Computed properties of Y9In3O2 (P-3m1)

The starting structure is a calculated one from the Alexandria database (agm005608917).

Method
VASP relaxed the cell in r2SCAN, with PBE PAW potentials (O, Y_sv, In_d), a 520 eV cutoff, Gaussian smearing of 0.1 eV. A copy was also relaxed with PBEsol (Quantum ESPRESSO) and the machine-learned potential MACE-MPA-0.

Computing times, on virtual CPUs of a shared Intel Xeon server
Method | k-points | One run
r2SCAN (VASP) | 5×5×4 | not given
PBEsol (Quantum ESPRESSO) | 5×5×4 | 3.8 min on 8 CPUs
MACE-MPA-0 | n/a | under 1 s on 1 CPU
One run is the wall time to compute the 14-atom cell from scratch, at fixed geometry with those k-points, plus any analysis of its bands, orbitals and charges, which differs between methods.

The density of states is a broadened average over interpolated bands, and can be 20% or more from the value at the Fermi level itself. The k-mesh alone can make changes of about 3% in the density of states, so its trend here is hardly resolved.

Structure
{"space_group": "P-3m1 (No. 164)", "abc_angstrom": [6.806, 6.806, 8.368], "angles": [90, 90, 120], "sites": [["O", "2d", 0.3333, 0.6667, 0.1569], ["Y", "3e", 0, 0.5, 0], ["Y", "6i", 0.1686, 0.3373, 0.3311], ["In", "1a", 0, 0, 0], ["In", "2d", 0.6667, 0.3333, 0.3327]]}

Properties
Method | Formation energy (eV/atom) | Volume per atom (Å³) | Bulk modulus (GPa) | Density of states within 0.4 eV of E_F (states/eV per atom)
r2SCAN | −1.233 | 23.98 | n/a | 0.79
PBEsol | −1.170 | 23.08 | n/a | 0.77
MACE-MPA-0 | −1.132 | 24.59 | 63 | n/a

It has no band gap in r2SCAN, and the states at the Fermi level are mainly Y d.

Stability
At 0 K, MACE-MPA-0 finds no imaginary vibration in a supercell of 56 atoms.